Cs3KBr4 (Pm-3m)

Cs3KBr4 was derived from KBr (Fm-3m) by replacing 75% of the K by Cs in an ordered pattern.

We optimised the atoms and lattice with plane-wave PBEsol in VASP, keeping the symmetry. We then ran LAK (VASP) on the result. For comparison we relaxed it with the machine-learned potential PET-OMAD-S.

Computing times, on virtual CPUs of a shared server
Method | k-points | One run
PBEsol (VASP) | 4×4×4 | 69 s on 1 CPU
LAK (VASP) | 4×4×4 | 4.2 min on 1 CPU
PET-OMAD-S | n/a | under 1 s on 1 CPU
One run is the wall time to compute the 8-atom cell from scratch, at fixed geometry with those k-points, plus any analysis of its bands, orbitals and charges, which differs between methods.

The formation energy's elemental references include the Br2 molecule.

data_Cs3KBr4
_symmetry_space_group_name_H-M 'Pm-3m'
_symmetry_Int_Tables_number 221
_cell_length_a 7.085
_cell_length_b 7.085
_cell_length_c 7.085
_cell_angle_alpha 90
_cell_angle_beta 90
_cell_angle_gamma 90
loop_
_atom_site_label
_atom_site_fract_x
_atom_site_fract_y
_atom_site_fract_z
Cs1 0 0 0.5
K1 0.5 0.5 0.5
Br1 0 0.5 0.5
Br2 0 0 0

Band gap (eV): PBEsol gives 4.16, LAK gives 4.65
Formation energy (eV/atom): PBEsol gives −1.868, PET-OMAD-S gives −1.859
Volume per atom (Å³): PBEsol gives 44.45, PET-OMAD-S gives 44.24
Bulk modulus (GPa): PBEsol gives 13, PET-OMAD-S gives 13
Harmonic-mean electron mass (m_e): PBEsol gives 0.383
Mean electronic permittivity: PBEsol gives 2.63

In PBEsol the gap is direct in this ordered cell; the valence edge is mainly Br p; the conduction edge is mainly Br s, Cs s and K s. PBE in the program GPAW disagrees on the volume per atom, giving 47.87 Å³.

At 0 K, PBEsol finds a vibration that is very soft or unstable, though PBE in the program GPAW finds no imaginary vibration at the zone centre. Its PBEsol energy of mixing from KBr and CsBr in the Fm-3m structure is +21 meV/atom.